Relaxed structures: GaN

The outermost plane of Ga on both faces of a (110) film of GaN was replaced by Al, Sc or In. The film has 10 atoms in its cell. They relaxed, at the in-plane lattice that an earlier step gave it.

A (110) film of GaN, about 8 Å thick, relaxed in PBEsol (VASP):
10
Lattice="2.9859 0 0 0 4.2226 0 0 0 18.9719" pbc="T T F"
N 1.493 0 6.583
Ga 1.493 2.111 6.572
Ga 0 0 7.907
N 0 2.111 7.954
N 1.493 0 9.486
Ga 1.493 2.111 9.486
N 0 2.111 11.018
Ga 0 0 11.064
N 1.493 0 12.389
Ga 1.493 2.111 12.4

A (110) film of GaN, about 8 Å thick, relaxed in vdW-DF3-opt1 (Quantum ESPRESSO):
10
Lattice="2.9859 0 0 0 4.2226 0 0 0 18.9719" pbc="T T F"
N 1.493 0 6.579
Ga 1.493 2.111 6.552
Ga 0 0 7.906
N 0 2.111 7.947
N 1.493 0 9.486
Ga 1.493 2.111 9.486
N 0 2.111 11.025
Ga 0 0 11.066
N 1.493 0 12.393
Ga 1.493 2.111 12.42

A (110) film of GaN, about 8 Å thick, relaxed in r2SCAN (VASP):
10
Lattice="2.9859 0 0 0 4.2226 0 0 0 18.9719" pbc="T T F"
N 1.493 0 6.584
Ga 1.493 2.111 6.575
Ga 0 0 7.91
N 0 2.111 7.955
N 1.493 0 9.486
Ga 1.493 2.111 9.486
N 0 2.111 11.017
Ga 0 0 11.062
N 1.493 0 12.388
Ga 1.493 2.111 12.397

A (110) film of GaN, about 8 Å thick, relaxed in LDA (SIESTA):
10
Lattice="2.9859 0 0 0 4.2226 0 0 0 18.9719" pbc="T T F"
N 1.493 0 6.605
Ga 1.493 2.111 6.586
Ga 0 0 7.919
N 0 2.111 7.962
N 1.493 0 9.486
Ga 1.493 2.111 9.486
N 0 2.111 11.01
Ga 0 0 11.053
N 1.493 0 12.367
Ga 1.493 2.111 12.386

A (110) film of GaN, about 8 Å thick, with Al for the outermost Ga, relaxed in PBEsol (VASP):
10
Lattice="2.9859 0 0 0 4.2226 0 0 0 18.8278" pbc="T T F"
N 1.493 0 6.499
Al 1.493 2.111 6.622
Ga 0 0 7.808
N 0 2.111 7.85
N 1.493 0 9.414
Ga 1.493 2.111 9.414
Ga 0 0 11.02
N 0 2.111 10.978
Al 1.493 2.111 12.206
N 1.493 0 12.329

A (110) film of GaN, about 8 Å thick, with Al for the outermost Ga, relaxed in vdW-DF3-opt1 (Quantum ESPRESSO):
10
Lattice="2.9859 0 0 0 4.2226 0 0 0 18.8278" pbc="T T F"
N 1.493 0 6.491
Al 1.493 2.111 6.604
Ga 0 0 7.809
N 0 2.111 7.844
N 1.493 0 9.414
Ga 1.493 2.111 9.414
Ga 0 0 11.019
N 0 2.111 10.984
Al 1.493 2.111 12.224
N 1.493 0 12.337

A (110) film of GaN, about 8 Å thick, with Al for the outermost Ga, relaxed in r2SCAN (VASP):
10
Lattice="2.9859 0 0 0 4.2226 0 0 0 18.8278" pbc="T T F"
N 1.493 0 6.502
Al 1.493 2.111 6.633
Ga 0 0 7.807
N 0 2.111 7.847
N 1.493 0 9.414
Ga 1.493 2.111 9.414
Ga 0 0 11.02
N 0 2.111 10.981
Al 1.493 2.111 12.195
N 1.493 0 12.326

A (110) film of GaN, about 8 Å thick, with Al for the outermost Ga, relaxed in LDA (SIESTA):
10
Lattice="2.9859 0 0 0 4.2226 0 0 0 18.8278" pbc="T T F"
N 1.493 0 6.52
Al 1.493 2.111 6.632
Ga 0 0 7.825
N 0 2.111 7.857
N 1.493 0 9.414
Ga 1.493 2.111 9.414
Ga 0 0 11.003
N 0 2.111 10.971
Al 1.493 2.111 12.195
N 1.493 0 12.308

A (110) film of GaN, about 8 Å thick, with Sc for the outermost Ga, relaxed in PBEsol (VASP):
10
Lattice="2.9859 0 0 0 4.2226 0 0 0 18.8278" pbc="T T F"
N 1.493 0 6.403
Sc 1.493 2.111 6.504
Ga 0 0 7.803
N 0 2.111 7.939
N 1.493 0 9.414
Ga 1.493 2.111 9.414
N 0 2.111 10.889
Ga 0 0 11.025
Sc 1.493 2.111 12.324
N 1.493 0 12.425

A (110) film of GaN, about 8 Å thick, with Sc for the outermost Ga, relaxed in vdW-DF3-opt1 (Quantum ESPRESSO):
10
Lattice="2.9859 0 0 0 4.2226 0 0 0 18.8278" pbc="T T F"
N 1.493 0 6.396
Sc 1.493 2.111 6.498
Ga 0 0 7.797
N 0 2.111 7.932
N 1.493 0 9.414
Ga 1.493 2.111 9.414
N 0 2.111 10.896
Ga 0 0 11.03
Sc 1.493 2.111 12.33
N 1.493 0 12.432

A (110) film of GaN, about 8 Å thick, with Sc for the outermost Ga, relaxed in r2SCAN (VASP):
10
Lattice="2.9859 0 0 0 4.2226 0 0 0 18.8278" pbc="T T F"
N 1.493 0 6.403
Sc 1.493 2.111 6.484
Ga 0 0 7.81
N 0 2.111 7.937
N 1.493 0 9.414
Ga 1.493 2.111 9.414
N 0 2.111 10.89
Ga 0 0 11.018
Sc 1.493 2.111 12.343
N 1.493 0 12.425

A (110) film of GaN, about 8 Å thick, with Sc for the outermost Ga, relaxed in LDA (SIESTA):
10
Lattice="2.9859 0 0 0 4.2226 0 0 0 18.8278" pbc="T T F"
N 1.493 0 6.424
Sc 1.493 2.111 6.53
Ga 0 0 7.815
N 0 2.111 7.944
N 1.493 0 9.414
Ga 1.493 2.111 9.414
N 0 2.111 10.884
Ga 0 0 11.012
Sc 1.493 2.111 12.298
N 1.493 0 12.404

A (110) film of GaN, about 8 Å thick, with In for the outermost Ga, relaxed in PBEsol (VASP):
10
Lattice="2.9859 0 0 0 4.2226 0 0 0 18.8278" pbc="T T F"
In 1.493 2.111 6.239
N 1.493 0 6.49
Ga 0 0 7.891
N 0 2.111 7.953
N 1.493 0 9.414
Ga 1.493 2.111 9.414
Ga 0 0 10.936
N 0 2.111 10.874
N 1.493 0 12.338
In 1.493 2.111 12.589

A (110) film of GaN, about 8 Å thick, with In for the outermost Ga, relaxed in vdW-DF3-opt1 (Quantum ESPRESSO):
10
Lattice="2.9859 0 0 0 4.2226 0 0 0 18.8278" pbc="T T F"
In 1.493 2.111 6.214
N 1.493 0 6.489
Ga 0 0 7.89
N 0 2.111 7.947
N 1.493 0 9.414
Ga 1.493 2.111 9.414
Ga 0 0 10.938
N 0 2.111 10.881
N 1.493 0 12.339
In 1.493 2.111 12.613

A (110) film of GaN, about 8 Å thick, with In for the outermost Ga, relaxed in r2SCAN (VASP):
10
Lattice="2.9859 0 0 0 4.2226 0 0 0 18.8278" pbc="T T F"
In 1.493 2.111 6.237
N 1.493 0 6.483
Ga 0 0 7.893
N 0 2.111 7.951
N 1.493 0 9.414
Ga 1.493 2.111 9.414
Ga 0 0 10.934
N 0 2.111 10.877
N 1.493 0 12.344
In 1.493 2.111 12.591

A (110) film of GaN, about 8 Å thick, with In for the outermost Ga, relaxed in LDA (SIESTA):
10
Lattice="2.9859 0 0 0 4.2226 0 0 0 18.8278" pbc="T T F"
In 1.493 2.111 6.251
N 1.493 0 6.511
Ga 0 0 7.901
N 0 2.111 7.962
N 1.493 0 9.414
Ga 1.493 2.111 9.414
Ga 0 0 10.927
N 0 2.111 10.866
N 1.493 0 12.317
In 1.493 2.111 12.577
